Relaxed structures: TiTaSi4

In TiTaSi4, one Ti atom in 6 was replaced by Sc, Zr or Mo. All runs used one cell of 36 atoms, in which the atoms and the lattice relaxed.

Sc substituting for Ti in TiTaSi4 (F222), 1 in 6, relaxed in r2SCAN:
{"group": "C222", "cell": {"a": 8.598, "b": 14.456, "c": 8.314}, "sites": [["Sc", "2c", 0, 0.5, 0.5], ["Si", "4i", 0, 0, 0.3453], ["Si", "4j", 0, 0.5, 0.1515], ["Si", "4k", 0.25, 0.25, 0.5892], ["Si", "4k", 0.25, 0.25, 0.9099], ["Si", "8l", 0.0003, 0.3311, 0.6555], ["Si", "8l", 0.0008, 0.1662, 0.8455], ["Si", "8l", 0.2458, 0.0844, 0.4108], ["Si", "8l", 0.2492, 0.4167, 0.0885], ["Ta", "4k", 0.25, 0.25, 0.2482], ["Ta", "8l", 0.25, 0.0836, 0.75], ["Ti", "2a", 0, 0, 0], ["Ti", "4g", 0, 0.333, 0], ["Ti", "4h", 0, 0.1667, 0.5]]}

Sc substituting for Ti in TiTaSi4 (F222), 1 in 6, relaxed in PBEsol:
{"group": "C222", "cell": {"a": 8.583, "b": 14.409, "c": 8.261}, "sites": [["Sc", "2c", 0, 0.5, 0.5], ["Si", "4i", 0, 0, 0.3437], ["Si", "4j", 0, 0.5, 0.1532], ["Si", "4k", 0.25, 0.25, 0.5878], ["Si", "4k", 0.25, 0.25, 0.9111], ["Si", "8l", 0.0003, 0.3313, 0.6573], ["Si", "8l", 0.0007, 0.1662, 0.8437], ["Si", "8l", 0.2461, 0.0843, 0.412], ["Si", "8l", 0.2493, 0.4167, 0.0874], ["Ta", "4k", 0.25, 0.25, 0.2482], ["Ta", "8l", 0.25, 0.0835, 0.75], ["Ti", "2a", 0, 0, 0], ["Ti", "4g", 0, 0.333, 0], ["Ti", "4h", 0, 0.1668, 0.5]]}

Zr substituting for Ti in TiTaSi4 (F222), 1 in 6, relaxed in r2SCAN:
{"group": "C222", "cell": {"a": 8.605, "b": 14.459, "c": 8.333}, "sites": [["Si", "4i", 0, 0, 0.3456], ["Si", "4j", 0, 0.5, 0.1506], ["Si", "4k", 0.25, 0.25, 0.5887], ["Si", "4k", 0.25, 0.25, 0.9093], ["Si", "8l", 0.0005, 0.3301, 0.6555], ["Si", "8l", 0.0006, 0.1662, 0.847], ["Si", "8l", 0.2446, 0.0855, 0.4071], ["Si", "8l", 0.2497, 0.4167, 0.0885], ["Ta", "4k", 0.25, 0.25, 0.2477], ["Ta", "8l", 0.2499, 0.4166, 0.75], ["Ti", "2a", 0, 0, 0], ["Ti", "4g", 0, 0.333, 0], ["Ti", "4h", 0, 0.1667, 0.5], ["Zr", "2c", 0, 0.5, 0.5]]}

Zr substituting for Ti in TiTaSi4 (F222), 1 in 6, relaxed in PBEsol:
{"group": "C222", "cell": {"a": 8.592, "b": 14.415, "c": 8.272}, "sites": [["Si", "4i", 0, 0, 0.3436], ["Si", "4j", 0, 0.5, 0.1525], ["Si", "4k", 0.25, 0.25, 0.5872], ["Si", "4k", 0.25, 0.25, 0.9106], ["Si", "8l", 0.0005, 0.1661, 0.8449], ["Si", "8l", 0.0005, 0.3303, 0.6576], ["Si", "8l", 0.2447, 0.0854, 0.4088], ["Si", "8l", 0.2497, 0.4166, 0.0871], ["Ta", "4k", 0.25, 0.25, 0.2478], ["Ta", "8l", 0.2499, 0.4166, 0.7499], ["Ti", "2a", 0, 0, 0], ["Ti", "4g", 0, 0.333, 0], ["Ti", "4h", 0, 0.1668, 0.5], ["Zr", "2c", 0, 0.5, 0.5]]}

Mo substituting for Ti in TiTaSi4 (F222), 1 in 6, relaxed in r2SCAN:
{"group": "C222", "cell": {"a": 8.589, "b": 14.284, "c": 8.31}, "sites": [["Mo", "2c", 0, 0.5, 0.5], ["Si", "4i", 0, 0, 0.3487], ["Si", "4j", 0, 0.5, 0.1533], ["Si", "4k", 0.25, 0.25, 0.5894], ["Si", "4k", 0.25, 0.25, 0.91], ["Si", "8l", 0.0005, 0.1669, 0.1525], ["Si", "8l", 0.0011, 0.3328, 0.6543], ["Si", "8l", 0.2498, 0.0831, 0.0911], ["Si", "8l", 0.2498, 0.4166, 0.4064], ["Ta", "4k", 0.25, 0.25, 0.2514], ["Ta", "8l", 0.2497, 0.0833, 0.7511], ["Ti", "2a", 0, 0, 0], ["Ti", "4g", 0, 0.3337, 0], ["Ti", "4h", 0, 0.1663, 0.5]]}

Mo substituting for Ti in TiTaSi4 (F222), 1 in 6, relaxed in PBEsol:
{"group": "C222", "cell": {"a": 8.585, "b": 14.247, "c": 8.246}, "sites": [["Mo", "2c", 0, 0.5, 0.5], ["Si", "4i", 0, 0, 0.3468], ["Si", "4j", 0, 0.5, 0.1554], ["Si", "4k", 0.25, 0.25, 0.5884], ["Si", "4k", 0.25, 0.25, 0.9114], ["Si", "8l", 0.0005, 0.1668, 0.1545], ["Si", "8l", 0.0009, 0.3328, 0.6559], ["Si", "8l", 0.2498, 0.0831, 0.0897], ["Si", "8l", 0.25, 0.4165, 0.4081], ["Ta", "4k", 0.25, 0.25, 0.2513], ["Ta", "8l", 0.2497, 0.0833, 0.7511], ["Ti", "2a", 0, 0, 0], ["Ti", "4g", 0, 0.3337, 0], ["Ti", "4h", 0, 0.1663, 0.5]]}
